Relaxed structures: Ag2TeS

One point defect at a time was put into Ag2TeS: S vacancy; Ag vacancy (next to 3 Ag, 1 S and 2 Te). The perfect cell has 32 atoms. Its lattice was held, and the atoms relaxed.

Ag2TeS (Pc), relaxed in r2SCAN (our DFT code):
{"group": "Pc", "cell": {"a": 4.352, "b": 5.589, "c": 8.743, "beta": 118.66}, "sites": [["Ag", "2a", 0.7642, 0.2772, 0.762], ["Ag", "2a", 0.9973, 0.2999, 0.5027], ["S", "2a", 0.0828, 0.3558, 0.2338], ["Te", "2a", 0.613, 0.1018, 0.0125]]}

Ag2TeS (Pc), relaxed in LDA (CP2K):
{"group": "Pc", "cell": {"a": 4.111, "b": 5.479, "c": 8.554, "beta": 118.05}, "sites": [["Ag", "2a", 0.003, 0.1869, 0.0038], ["Ag", "2a", 0.7673, 0.2115, 0.2656], ["S", "2a", 0.1015, 0.1539, 0.734], ["Te", "2a", 0.5856, 0.412, 0.5077]]}

A neutral S vacancy in Ag2TeS (Pc), 32-atom cell, relaxed in r2SCAN (our DFT code):
31
Lattice="0.2301 -5.5886 7.6703 -0.2301 -5.5886 -7.6703 8.7031 5.5886 -0.0813" pbc="T T T"
S 7.654 -0.728 -5.878
Ag 2.271 -4.042 -5.605
Ag 6.119 -1.659 -4.046
Te 0.36 -3.284 -3.762
Ag 2.197 -6.52 -3.674
Te 4.689 -4.042 -3.266
Ag 8.35 -1.133 -2.172
S 5.72 0.554 -2.099
Ag 4.729 -6.616 -1.953
S 1.217 -4.751 -1.964
Ag 4.356 -1.58 -1.848
Ag 4.254 -4.191 -0.361
Te 6.967 -2.299 -0.065
Te 2.791 -7.708 -0.019
Ag 8.386 1.176 0.017
Te 6.857 3.474 0.016
Ag 0.079 -10.036 0.094
Te 2.436 -1.941 0.135
Ag 4.581 1.233 0.111
S 8.214 -0.875 1.573
S 3.805 -6.171 1.652
Ag 2.228 -4.222 1.738
S 3.747 -0.69 1.794
Ag 6.278 -4.312 1.879
Ag 7.002 1.097 2.683
Ag 6.685 -1.615 3.478
Ag 2.402 -6.687 3.768
Te 0.725 -3.265 3.877
Te 4.779 -3.465 4.061
S 1.642 -4.805 5.567
Ag 8.71 -1.159 5.683

A neutral S vacancy in Ag2TeS (Pc), 32-atom cell, relaxed in PBEsol (our DFT code):
31
Lattice="0.2499 -5.4596 7.6388 -0.2499 -5.4596 -7.6388 8.317 5.4596 -0.0469" pbc="T T T"
S 7.503 -0.781 -5.822
Ag 2.282 -4.082 -5.467
Ag 5.44 -1.439 -4.332
Te 0.32 -3.102 -3.799
Ag 2.084 -6.326 -3.678
Te 4.431 -4.03 -3.27
Ag 7.56 -0.971 -2.315
S 5.397 0.529 -2.081
S 1.06 -4.641 -1.992
Ag 4.4 -6.467 -1.849
Ag 4.23 -1.679 -1.814
Ag 7.741 1.07 -0.1
Te 2.649 -7.711 0.045
Ag 4.302 -4.157 -0.028
Te 6.683 -2.34 -0.046
Te 6.538 3.519 -0.032
Te 2.307 -2.129 0.126
Ag 0.24 -9.845 0.174
Ag 4.613 1.128 0.26
S 7.921 -0.819 1.586
S 3.679 -6.07 1.674
Ag 1.786 -4.382 1.728
S 3.672 -0.855 1.746
Ag 6.355 -4.162 2.164
Ag 6.604 1.239 2.477
Ag 6.411 -1.337 3.597
Ag 2.402 -6.394 3.844
Te 0.623 -3.074 3.879
Te 4.514 -3.279 3.991
S 1.729 -4.527 5.572
Ag 0.226 -6.524 5.766

A neutral Ag vacancy (next to 3 Ag, 1 S and 2 Te) in Ag2TeS (Pc), 32-atom cell, relaxed in r2SCAN (our DFT code):
31
Lattice="0.2301 -5.5886 7.6703 -0.2301 -5.5886 -7.6703 8.7031 5.5886 -0.0813" pbc="T T T"
Ag 1.221 -4.644 -5.994
S 7.801 -0.725 -5.881
Ag 2.302 -6.533 -3.733
Te 4.624 -3.472 -3.738
Te 0.359 -3.332 -3.65
Ag 6.521 -1.382 -3.737
S 5.784 0.707 -2.242
S 5.743 -4.855 -2.005
S 1.493 -4.787 -1.997
Ag 4.18 -1.25 -1.945
Ag 0.027 -6.924 -1.702
Ag 0.182 -1.227 -1.656
Ag 8.234 -4.112 -0.76
Ag 4.551 1.04 -0.018
Ag 4.279 -4.712 0.14
Ag 0.074 -4.44 0.119
Te 2.688 -2.385 0.062
Te 7.026 3.39 0.053
Te 2.651 -8.025 0.152
Te 6.843 -1.879 0.18
S 3.517 -0.654 1.628
S 3.689 -6.532 1.788
Ag 6.74 -4.176 1.757
S 8.203 -0.722 1.881
Ag 6.807 1.418 2.142
Ag 2.176 -6.584 3.735
Te 4.948 -3.381 3.79
Te 0.684 -3.088 3.796
Ag 6.749 -1.183 3.956
S 1.704 -4.696 5.42
Ag 4.662 -1.481 5.92

A neutral Ag vacancy (next to 3 Ag, 1 S and 2 Te) in Ag2TeS (Pc), 32-atom cell, relaxed in PBEsol (our DFT code):
31
Lattice="0.2499 -5.4596 7.6388 -0.2499 -5.4596 -7.6388 8.317 5.4596 -0.0469" pbc="T T T"
Ag 1.125 -4.563 -5.968
S 7.51 -0.829 -5.832
Ag 2.207 -6.341 -3.704
Te 4.323 -3.308 -3.73
Te 0.258 -3.217 -3.658
Ag 6.196 -1.243 -3.711
S 5.55 0.753 -2.218
S 5.507 -4.696 -1.99
S 1.454 -4.641 -1.985
Ag 3.961 -1.166 -1.869
Ag 4.224 -6.877 -1.688
Ag 0.008 -6.761 -1.686
Ag 0.222 -1.183 -1.606
Ag 7.879 -4.017 -0.747
Ag 4.367 1.028 0.016
Te 6.645 3.225 0.036
Ag 0.01 -4.462 0.07
Te 2.525 -2.392 0.09
Te 2.432 -7.846 0.155
Ag 4.158 -4.64 0.182
Te 6.439 -1.894 0.22
S 3.447 -0.673 1.664
S 3.607 -6.445 1.814
Ag 6.523 -4.154 1.834
S 7.909 -0.772 1.889
Ag 6.491 1.313 2.18
Ag 2.106 -6.388 3.716
Te 0.603 -2.968 3.732
Te 4.688 -3.218 3.77
Ag 6.498 -1.065 3.971
S 1.724 -4.555 5.383

A neutral Ag vacancy (next to 3 Ag, 1 S and 2 Te) in Ag2TeS (Pc), 32-atom cell, relaxed in LDA (CP2K):
31
Lattice="0.1902 -5.4789 7.5472 -0.1902 -5.4789 -7.5472 8.2203 5.4789 -0.1107" pbc="T T T"
Ag 1.117 -4.618 -5.913
S 7.424 -0.825 -5.823
Te 4.293 -3.25 -3.753
Ag 2.216 -6.337 -3.651
Ag 6.19 -1.204 -3.656
Te 0.256 -3.24 -3.62
S 5.507 0.774 -2.234
S 5.466 -4.684 -1.987
S 1.49 -4.656 -1.941
Ag 3.863 -1.108 -1.905
Ag 4.208 -6.86 -1.695
Ag 0.096 -6.809 -1.622
Ag 0.243 -1.174 -1.591
Ag 7.782 -4.058 -0.814
Te 6.552 3.177 -0.058
Ag 4.367 0.96 0.018
Te 2.398 -7.955 0.087
Ag 0.046 -4.521 0.098
Te 2.472 -2.424 0.06
Te 6.338 -1.896 0.141
Ag 4.094 -4.69 0.157
S 3.388 -0.669 1.641
Ag 6.424 -4.165 1.74
S 3.534 -6.496 1.76
S 7.831 -0.774 1.832
Ag 6.411 1.291 2.115
Ag 1.989 -6.391 3.61
Te 4.595 -3.176 3.664
Te 0.57 -2.953 3.652
Ag 6.408 -1.012 3.899
S 1.695 -4.585 5.297
